Relaxed structures: CdHg2S2Se

In CdHg2S2Se, every Hg atom was replaced by Be or Zn. Each began in the structure of CdHg2S2Se, and the atoms and the lattice relaxed within its symmetry.

CdHg2S2Se (C2), relaxed in PBEsol:
{"group": "C2", "cell": {"a": 7.03, "b": 4.223, "c": 9.555, "beta": 93.74}, "sites": [["Cd", "2b", 0, 0.6156, 0.5], ["Hg", "4c", 0.1576, 0.156, 0.1741], ["S", "4c", 0.2377, 0.2694, 0.6549], ["Se", "2a", 0, 0.5337, 0]]}

CdBe2S2Se (C222), relaxed in PBEsol:
{"group": "C222", "cell": {"a": 3.472, "b": 6.753, "c": 8.498}, "sites": [["Be", "4k", 0.25, 0.25, 0.1577], ["Cd", "2d", 0, 0, 0.5], ["S", "4k", 0.25, 0.25, 0.6977], ["Se", "2a", 0, 0, 0]]}

CdZn2S2Se (C222), relaxed in r2SCAN:
{"group": "C222", "cell": {"a": 3.793, "b": 7.029, "c": 9.103}, "sites": [["Cd", "2c", 0, 0.5, 0.5], ["S", "4k", 0.25, 0.25, 0.3218], ["Se", "2b", 0, 0.5, 0], ["Zn", "4k", 0.25, 0.25, 0.8346]]}

CdZn2S2Se (C222), relaxed in PBEsol:
{"group": "C222", "cell": {"a": 3.772, "b": 6.986, "c": 8.976}, "sites": [["Cd", "2c", 0, 0.5, 0.5], ["S", "4k", 0.25, 0.25, 0.3221], ["Se", "2b", 0, 0.5, 0], ["Zn", "4k", 0.25, 0.25, 0.8344]]}
